Relaxed structures: Mg3ZnO4

Biaxial strain was applied to Mg3ZnO4 in the (001) plane. Positive strain is tensile. The atoms and the rest of the lattice relaxed, so that the only stress is the imposed one.

Mg3ZnO4 (Pm-3m), -1.6% biaxial strain in the (001) plane, relaxed in PBE (VASP):
{"group": "P4/mmm", "cell": {"a": 4.204, "c": 4.331}, "sites": [["Mg", "1c", 0.5, 0.5, 0], ["Mg", "2e", 0, 0.5, 0.5], ["O", "1b", 0, 0, 0.5], ["O", "1d", 0.5, 0.5, 0.5], ["O", "2f", 0, 0.5, 0], ["Zn", "1a", 0, 0, 0]]}

Mg3ZnO4 (Pm-3m), -0.8% biaxial strain in the (001) plane, relaxed in PBE (VASP):
{"group": "P4/mmm", "cell": {"a": 4.239, "c": 4.301}, "sites": [["Mg", "1c", 0.5, 0.5, 0], ["Mg", "2e", 0, 0.5, 0.5], ["O", "1b", 0, 0, 0.5], ["O", "1d", 0.5, 0.5, 0.5], ["O", "2f", 0, 0.5, 0], ["Zn", "1a", 0, 0, 0]]}

Mg3ZnO4 (Pm-3m), +0.8% biaxial strain in the (001) plane, relaxed in PBE (VASP):
{"group": "P4/mmm", "cell": {"a": 4.307, "c": 4.246}, "sites": [["Mg", "1c", 0.5, 0.5, 0], ["Mg", "2e", 0, 0.5, 0.5], ["O", "1b", 0, 0, 0.5], ["O", "1d", 0.5, 0.5, 0.5], ["O", "2f", 0, 0.5, 0], ["Zn", "1a", 0, 0, 0]]}

Mg3ZnO4 (Pm-3m), +1.6% biaxial strain in the (001) plane, relaxed in PBE (VASP):
{"group": "P4/mmm", "cell": {"a": 4.341, "c": 4.221}, "sites": [["Mg", "1c", 0.5, 0.5, 0], ["Mg", "2e", 0, 0.5, 0.5], ["O", "1b", 0, 0, 0.5], ["O", "1d", 0.5, 0.5, 0.5], ["O", "2f", 0, 0.5, 0], ["Zn", "1a", 0, 0, 0]]}

Mg3ZnO4 (Pm-3m), +1.6% biaxial strain in the (001) plane, other dimensions held, relaxed in PBE (VASP):
{"group": "P4/mmm", "cell": {"a": 4.341, "c": 4.273}, "sites": [["Mg", "1c", 0.5, 0.5, 0], ["Mg", "2e", 0, 0.5, 0.5], ["O", "1b", 0, 0, 0.5], ["O", "1d", 0.5, 0.5, 0.5], ["O", "2f", 0, 0.5, 0], ["Zn", "1a", 0, 0, 0]]}
